Relaxed structures: Sr2ZnAsBi

One point defect at a time was put into Sr2ZnAsBi: Zn-on-Sr antisite (3-fold site); Zn-on-Bi antisite; Ar interstitial. The perfect cell has 30 atoms. Its lattice was held, and the atoms relaxed.

A neutral Zn-on-Sr antisite (3-fold site) in Sr2ZnAsBi (P21/m), 30-atom cell, relaxed in r2SCAN:
30
Lattice="7.7349 -4.5451 -0.0122 -5.0076 0 -9.1415 7.7349 9.0901 -0.0122" pbc="T T T"
Sr 0.827 -3.335 -8.958
Sr 0.846 5.626 -8.965
Sr 0.883 1.124 -8.934
Zn 3.34 7.948 -8.69
As 3.612 -3.522 -7.601
As 3.592 1.126 -7.611
As 3.6 5.788 -7.579
Zn -1.892 1.012 -6.776
Zn 5.798 1.149 -6.818
Zn 5.832 5.784 -6.763
Bi 7.276 3.44 -6.461
Bi -0.481 3.382 -6.439
Bi -0.321 -1.148 -6.286
Sr 3.267 -1.165 -5.573
Sr 3.198 3.423 -5.591
Sr 10.971 3.411 -5.415
Sr 7.274 1.141 -3.686
Sr -0.333 1.145 -3.621
Sr 7.456 5.675 -3.618
Bi 3.233 1.17 -2.89
Bi 10.992 1.14 -2.758
Bi 11.012 5.663 -2.784
Zn 4.739 3.385 -2.502
Zn 4.642 -1.105 -2.398
Zn 12.491 3.423 -2.33
As 6.892 -1.116 -1.661
As 6.934 3.396 -1.652
As 7.034 7.958 -1.596
Sr 9.6 -1.189 -0.357
Sr 9.61 3.448 -0.318

A neutral Zn-on-Sr antisite (3-fold site) in Sr2ZnAsBi (P21/m), 30-atom cell, relaxed in PBEsol (doubtful: it relaxed to a cell whose proportions differ from the given one's by over 8%):
30
Lattice="7.5939 -4.513 0.0466 -4.9856 -0.0002 -9.0456 7.5941 9.0264 0.0468" pbc="T T T"
Sr 0.717 -3.313 -8.85
Sr 0.741 5.591 -8.858
Sr 0.754 1.112 -8.814
Zn 3.184 7.895 -8.509
As 3.411 1.119 -7.472
As 3.429 -3.477 -7.447
As 3.425 5.73 -7.43
Zn -1.95 1.015 -6.657
Zn 5.602 1.147 -6.648
Zn 5.643 5.73 -6.595
Bi -0.536 3.364 -6.35
Bi 7.101 3.411 -6.324
Bi -0.38 -1.139 -6.197
Sr 3.088 3.398 -5.462
Sr 3.154 -1.152 -5.442
Sr 10.762 3.387 -5.235
Sr 7.137 1.133 -3.599
Sr -0.366 1.151 -3.602
Sr 7.283 5.616 -3.543
Bi 3.157 1.154 -2.81
Bi 10.792 1.13 -2.635
Bi 10.798 5.63 -2.645
Zn 4.673 3.354 -2.457
Zn 4.581 -1.096 -2.349
Zn 12.29 3.404 -2.22
As 6.813 -1.101 -1.582
As 6.848 3.361 -1.571
As 6.97 7.902 -1.555
Sr 9.459 -1.174 -0.255
Sr 9.467 3.415 -0.219

A neutral Zn-on-Bi antisite in Sr2ZnAsBi (P21/m), 30-atom cell, spin-polarized, relaxed in r2SCAN:
30
Lattice="7.7349 -4.5451 -0.0122 -5.0076 0 -9.1415 7.7349 9.0901 -0.0122" pbc="T T T"
Sr 0.942 -3.4 -8.876
Sr 0.877 1.105 -8.886
Sr 0.86 5.695 -8.885
As 3.669 -3.386 -7.506
As 3.582 1.144 -7.483
As 3.537 5.67 -7.493
Zn 5.911 1.072 -6.9
Zn 5.789 5.717 -6.791
Zn -1.812 1.144 -6.726
Zn 6.773 -1.153 -6.626
Bi -0.411 -1.186 -6.408
Bi 7.263 3.443 -6.384
Sr 3.098 -1.144 -5.503
Sr 3.653 3.393 -5.453
Sr 10.891 3.43 -5.522
Sr -0.466 1.116 -3.668
Sr 7.245 1.157 -3.676
Sr 7.303 5.684 -3.622
Bi 3.149 1.14 -2.751
Bi 10.896 1.145 -2.781
Bi 10.883 5.677 -2.743
Zn 4.659 -1.138 -2.434
Zn 12.397 3.415 -2.392
Zn 4.633 3.412 -2.27
As 6.887 -1.135 -1.683
As 6.879 3.397 -1.612
As 6.885 7.961 -1.623
Sr 9.552 -1.103 -0.294
Sr 9.561 3.407 -0.261
Sr 1.848 -1.139 -0.235

A neutral Zn-on-Bi antisite in Sr2ZnAsBi (P21/m), 30-atom cell, spin-polarized, relaxed in PBEsol (doubtful: it relaxed to a cell whose proportions differ from the given one's by over 8%):
30
Lattice="7.5939 -4.513 0.0466 -4.9856 -0.0002 -9.0456 7.5941 9.0264 0.0468" pbc="T T T"
Sr 0.821 -3.371 -8.772
Sr 0.759 1.105 -8.774
Sr 0.739 5.648 -8.778
As 3.485 -3.356 -7.372
As 3.346 5.626 -7.353
As 3.405 1.135 -7.345
Zn -1.868 1.135 -6.657
Zn 5.698 1.074 -6.685
Zn 5.582 5.66 -6.628
Zn 6.594 -1.141 -6.465
Bi -0.488 -1.18 -6.307
Bi 7.085 3.421 -6.262
Sr 2.984 -1.132 -5.372
Sr 3.465 3.368 -5.321
Sr 10.673 3.409 -5.336
Sr -0.488 1.114 -3.636
Sr 7.098 1.149 -3.595
Sr 7.136 5.635 -3.531
Bi 3.085 1.131 -2.674
Bi 10.703 1.14 -2.649
Bi 10.684 5.635 -2.618
Zn 4.61 -1.126 -2.421
Zn 12.204 3.393 -2.285
Zn 4.579 3.384 -2.212
As 6.811 -1.12 -1.606
As 6.817 3.366 -1.536
As 6.817 7.905 -1.544
Sr 1.856 -1.136 -0.198
Sr 9.409 -1.097 -0.201
Sr 9.434 3.383 -0.151

A neutral Ar interstitial in Sr2ZnAsBi (P21/m), 30-atom cell, relaxed in r2SCAN:
31
Lattice="7.7349 -4.5451 -0.0122 -5.0076 0 -9.1415 7.7349 9.0901 -0.0122" pbc="T T T"
Sr 0.924 -3.395 -9.02
Sr 0.878 1.105 -8.954
Sr 0.902 5.681 -8.896
As 3.566 -3.366 -7.593
As 3.506 1.132 -7.569
As 3.546 5.661 -7.527
Zn 5.816 5.648 -6.953
Zn -1.954 1.175 -6.872
Zn 5.741 1.151 -6.88
Bi 7.236 3.342 -6.566
Bi -0.545 -1.076 -6.513
Bi -0.487 3.43 -6.435
Sr 3.087 3.381 -5.554
Sr 11.119 3.393 -5.57
Sr 3.388 -1.081 -5.535
Ar 9.121 5.687 -5.051
Sr -0.444 1.102 -3.682
Sr 7.327 1.18 -3.728
Sr 6.576 5.653 -3.673
Bi 3.139 1.076 -2.78
Bi 10.907 1.167 -2.809
Zn 4.585 3.317 -2.398
Bi 11.085 5.709 -2.405
Zn 4.774 -1.097 -2.324
Zn 12.448 3.439 -2.25
As 7.027 -1.089 -1.732
As 6.823 3.399 -1.684
As 6.989 7.884 -1.7
Sr 9.605 -1.115 -0.287
Sr 9.524 3.41 -0.301
Sr 1.869 -1.133 -0.249

A neutral Ar interstitial in Sr2ZnAsBi (P21/m), 30-atom cell, relaxed in PBEsol (doubtful: it relaxed to a cell whose proportions differ from the given one's by over 8%):
31
Lattice="7.5939 -4.513 0.0466 -4.9856 -0.0002 -9.0456 7.5941 9.0264 0.0468" pbc="T T T"
Sr 0.824 -3.369 -8.892
Sr 0.754 1.101 -8.84
Sr 0.781 5.642 -8.772
As 3.425 -3.346 -7.476
As 3.318 1.119 -7.425
As 3.375 5.628 -7.398
Zn -1.98 1.168 -6.759
Zn 5.634 5.609 -6.802
Zn 5.54 1.135 -6.711
Bi -0.575 -1.08 -6.404
Bi 7.035 3.316 -6.413
Bi -0.527 3.413 -6.335
Sr 3.265 -1.084 -5.409
Sr 3.001 3.363 -5.426
Sr 10.91 3.367 -5.386
Ar 8.918 5.606 -4.937
Sr -0.473 1.097 -3.646
Sr 7.155 1.178 -3.635
Sr 6.426 5.619 -3.572
Bi 3.064 1.069 -2.715
Bi 10.671 1.162 -2.676
Zn 4.708 -1.081 -2.28
Zn 4.503 3.3 -2.34
Bi 10.866 5.678 -2.328
Zn 12.218 3.414 -2.13
As 6.948 -1.079 -1.65
As 6.729 3.384 -1.605
As 6.894 7.828 -1.619
Sr 1.865 -1.125 -0.224
Sr 9.468 -1.098 -0.184
Sr 9.37 3.379 -0.202
